Relaxed structures: Sn2Si2CGe3

In Sn2Si2CGe3, every Si atom was replaced by V, Mo or Pb. Each began in the structure of Sn2Si2CGe3, and the atoms and the lattice relaxed within its symmetry.

Sn2Si2CGe3 (Pmm2), relaxed in PBEsol (our DFT code):
{"group": "Pmm2", "cell": {"a": 3.829, "b": 3.945, "c": 11.221}, "sites": [["C", "1b", 0, 0.5, 0.142], ["Ge", "1b", 0, 0.5, 0.6356], ["Ge", "1c", 0.5, 0, 0.3364], ["Ge", "1c", 0.5, 0, 0.881], ["Si", "1d", 0.5, 0.5, 0.2179], ["Si", "1d", 0.5, 0.5, 0.7614], ["Sn", "1a", 0, 0, 0.0372], ["Sn", "1a", 0, 0, 0.4886]]}

Sn2Si2CGe3 (Pmm2), relaxed in vdW-DF3-opt2 (Quantum ESPRESSO):
{"group": "Pmm2", "cell": {"a": 3.861, "b": 3.968, "c": 11.3}, "sites": [["C", "1b", 0, 0.5, 0.142], ["Ge", "1b", 0, 0.5, 0.6357], ["Ge", "1c", 0.5, 0, 0.3375], ["Ge", "1c", 0.5, 0, 0.8804], ["Si", "1d", 0.5, 0.5, 0.2193], ["Si", "1d", 0.5, 0.5, 0.7609], ["Sn", "1a", 0, 0, 0.0353], ["Sn", "1a", 0, 0, 0.4888]]}

Sn2Si2CGe3 (Pmm2), relaxed in r2SCAN (our DFT code):
{"group": "Pmm2", "cell": {"a": 3.863, "b": 3.944, "c": 11.216}, "sites": [["C", "1b", 0, 0.5, 0.1408], ["Ge", "1b", 0, 0.5, 0.6362], ["Ge", "1c", 0.5, 0, 0.3388], ["Ge", "1c", 0.5, 0, 0.8807], ["Si", "1d", 0.5, 0.5, 0.2202], ["Si", "1d", 0.5, 0.5, 0.7606], ["Sn", "1a", 0, 0, 0.0339], ["Sn", "1a", 0, 0, 0.4888]]}

Sn2Si2CGe3 (Pmm2), relaxed in HISS (our DFT code):
{"group": "Pmm2", "cell": {"a": 3.837, "b": 3.915, "c": 11.127}, "sites": [["C", "1b", 0, 0.5, 0.1389], ["Ge", "1b", 0, 0.5, 0.6363], ["Ge", "1c", 0.5, 0, 0.3401], ["Ge", "1c", 0.5, 0, 0.8814], ["Si", "1d", 0.5, 0.5, 0.2209], ["Si", "1d", 0.5, 0.5, 0.7606], ["Sn", "1a", 0, 0, 0.0326], ["Sn", "1a", 0, 0, 0.4892]]}

Sn2Si2CGe3 (Pmm2), relaxed in HSE06 (our DFT code):
{"group": "Pmm2", "cell": {"a": 3.858, "b": 3.941, "c": 11.197}, "sites": [["C", "1b", 0, 0.5, 0.14], ["Ge", "1b", 0, 0.5, 0.6362], ["Ge", "1c", 0.5, 0, 0.339], ["Ge", "1c", 0.5, 0, 0.8813], ["Si", "1d", 0.5, 0.5, 0.2201], ["Si", "1d", 0.5, 0.5, 0.7608], ["Sn", "1a", 0, 0, 0.0338], ["Sn", "1a", 0, 0, 0.4888]]}

Sn2Si2CGe3 (Pmm2), relaxed in LDA (CP2K):
{"group": "Pmm2", "cell": {"a": 3.802, "b": 3.891, "c": 11.026}, "sites": [["C", "1b", 0, 0.5, 0.1408], ["Ge", "1b", 0, 0.5, 0.635], ["Ge", "1c", 0.5, 0, 0.3397], ["Ge", "1c", 0.5, 0, 0.8816], ["Si", "1d", 0.5, 0.5, 0.2199], ["Si", "1d", 0.5, 0.5, 0.7606], ["Sn", "1a", 0, 0, 0.0337], ["Sn", "1a", 0, 0, 0.4888]]}

Sn2V2CGe3 (Pmm2), spin-polarized, unstable to distortion according to a learned potential, relaxed in r2SCAN (our DFT code) (doubtful):
{"group": "Pmm2", "cell": {"a": 3.312, "b": 4.089, "c": 12.84}, "sites": [["C", "1b", 0, 0.5, 0.1346], ["Ge", "1b", 0, 0.5, 0.6214], ["Ge", "1c", 0.5, 0, 0.3256], ["Ge", "1c", 0.5, 0, 0.8835], ["Sn", "1a", 0, 0, 0.0543], ["Sn", "1a", 0, 0, 0.4945], ["V", "1d", 0.5, 0.5, 0.2113], ["V", "1d", 0.5, 0.5, 0.7749]]}

Sn2Mo2CGe3 (Pmm2), unstable to distortion according to a learned potential, relaxed in r2SCAN (our DFT code) (doubtful: it relaxed to a cell whose proportions differ from the given one's by over 8%):
{"group": "Pmm2", "cell": {"a": 3.309, "b": 3.463, "c": 14.58}, "sites": [["C", "1c", 0.5, 0, 0.8611], ["Ge", "1b", 0, 0.5, 0.1077], ["Ge", "1b", 0, 0.5, 0.6672], ["Ge", "1c", 0.5, 0, 0.3573], ["Mo", "1d", 0.5, 0.5, 0.2351], ["Mo", "1d", 0.5, 0.5, 0.7963], ["Sn", "1a", 0, 0, 0.5167], ["Sn", "1a", 0, 0, 0.9586]]}

Sn2Mo2CGe3 (Pmm2), unstable to distortion according to a learned potential, relaxed in HSE06 (our DFT code) (doubtful: it relaxed to a cell whose proportions differ from the given one's by over 8%):
{"group": "Pmm2", "cell": {"a": 3.304, "b": 3.353, "c": 14.783}, "sites": [["C", "1c", 0.5, 0, 0.8621], ["Ge", "1b", 0, 0.5, 0.1082], ["Ge", "1b", 0, 0.5, 0.6684], ["Ge", "1c", 0.5, 0, 0.3586], ["Mo", "1d", 0.5, 0.5, 0.2347], ["Mo", "1d", 0.5, 0.5, 0.7951], ["Sn", "1a", 0, 0, 0.5162], ["Sn", "1a", 0, 0, 0.9568]]}

Sn2Pb2CGe3 (Pmm2), relaxed in vdW-DF3-opt2 (Quantum ESPRESSO):
{"group": "Pmm2", "cell": {"a": 4.179, "b": 4.265, "c": 12.209}, "sites": [["C", "1c", 0.5, 0, 0.8821], ["Ge", "1b", 0, 0.5, 0.0998], ["Ge", "1b", 0, 0.5, 0.6379], ["Ge", "1c", 0.5, 0, 0.3773], ["Pb", "1d", 0.5, 0.5, 0.2395], ["Pb", "1d", 0.5, 0.5, 0.7816], ["Sn", "1a", 0, 0, 0.5106], ["Sn", "1a", 0, 0, 0.9712]]}

Sn2Pb2CGe3 (Pmm2), relaxed in HISS (our DFT code):
{"group": "Pmm2", "cell": {"a": 4.13, "b": 4.205, "c": 11.893}, "sites": [["C", "1c", 0.5, 0, 0.8811], ["Ge", "1b", 0, 0.5, 0.101], ["Ge", "1b", 0, 0.5, 0.6387], ["Ge", "1c", 0.5, 0, 0.377], ["Pb", "1d", 0.5, 0.5, 0.2401], ["Pb", "1d", 0.5, 0.5, 0.7796], ["Sn", "1a", 0, 0, 0.5101], ["Sn", "1a", 0, 0, 0.9723]]}

Sn2Pb2CGe3 (Pmm2), relaxed in HSE06 (our DFT code):
{"group": "Pmm2", "cell": {"a": 4.142, "b": 4.25, "c": 12.036}, "sites": [["C", "1c", 0.5, 0, 0.8811], ["Ge", "1b", 0, 0.5, 0.1], ["Ge", "1b", 0, 0.5, 0.638], ["Ge", "1c", 0.5, 0, 0.3764], ["Pb", "1d", 0.5, 0.5, 0.2402], ["Pb", "1d", 0.5, 0.5, 0.7814], ["Sn", "1a", 0, 0, 0.5108], ["Sn", "1a", 0, 0, 0.972]]}

Sn2Pb2CGe3 (Pmm2), relaxed in LDA (CP2K):
{"group": "Pmm2", "cell": {"a": 4.078, "b": 4.147, "c": 11.743}, "sites": [["C", "1c", 0.5, 0, 0.8808], ["Ge", "1b", 0, 0.5, 0.1018], ["Ge", "1b", 0, 0.5, 0.6394], ["Ge", "1c", 0.5, 0, 0.3762], ["Pb", "1d", 0.5, 0.5, 0.2398], ["Pb", "1d", 0.5, 0.5, 0.7794], ["Sn", "1a", 0, 0, 0.5102], ["Sn", "1a", 0, 0, 0.9723]]}

Sn2V2CGe3 (Pmm2), held on the lattice of Sn2Si2CGe3, spin-polarized, relaxed in PBEsol (our DFT code):
{"group": "Pmm2", "cell": {"a": 3.829, "b": 3.945, "c": 11.22}, "sites": [["C", "1b", 0, 0.5, 0.1532], ["Ge", "1b", 0, 0.5, 0.6361], ["Ge", "1c", 0.5, 0, 0.3241], ["Ge", "1c", 0.5, 0, 0.8858], ["Sn", "1a", 0, 0, 0.0569], ["Sn", "1a", 0, 0, 0.4851], ["V", "1d", 0.5, 0.5, 0.1942], ["V", "1d", 0.5, 0.5, 0.7646]]}

Sn2V2CGe3 (Pmm2), held on the lattice of Sn2Si2CGe3, spin-polarized, relaxed in r2SCAN (our DFT code) (doubtful):
{"group": "Pmm2", "cell": {"a": 3.863, "b": 3.943, "c": 11.216}, "sites": [["C", "1b", 0, 0.5, 0.1522], ["Ge", "1b", 0, 0.5, 0.6317], ["Ge", "1c", 0.5, 0, 0.3261], ["Ge", "1c", 0.5, 0, 0.8927], ["Sn", "1a", 0, 0, 0.0549], ["Sn", "1a", 0, 0, 0.483], ["V", "1d", 0.5, 0.5, 0.1941], ["V", "1d", 0.5, 0.5, 0.7652]]}
